Relaxed structures: ZrP2

In ZrP2, every P atom was replaced by O or As. Each began in the structure of ZrP2, and the atoms and the lattice relaxed within its symmetry.

ZrO2 (Pnma), relaxed in PBEsol (Quantum ESPRESSO):
{"group": "Pnma", "cell": {"a": 5.553, "b": 3.32, "c": 6.473}, "sites": [["O", "4c", 0.0243, 0.75, 0.6611], ["O", "4c", 0.1401, 0.75, 0.0746], ["Zr", "4c", 0.2468, 0.25, 0.889]]}

ZrAs2 (Pnma), relaxed in PBEsol (Quantum ESPRESSO):
{"group": "Pnma", "cell": {"a": 6.769, "b": 3.668, "c": 9.02}, "sites": [["As", "4c", 0.0819, 0.75, 0.6466], ["As", "4c", 0.1213, 0.75, 0.0428], ["Zr", "4c", 0.2291, 0.75, 0.3377]]}

ZrAs2 (Pnma), held on the lattice of ZrP2, relaxed in PBEsol (Quantum ESPRESSO):
{"group": "Pnma", "cell": {"a": 6.419, "b": 3.476, "c": 8.724}, "sites": [["As", "4c", 0.0805, 0.75, 0.6424], ["As", "4c", 0.1255, 0.75, 0.0433], ["Zr", "4c", 0.2331, 0.75, 0.3357]]}
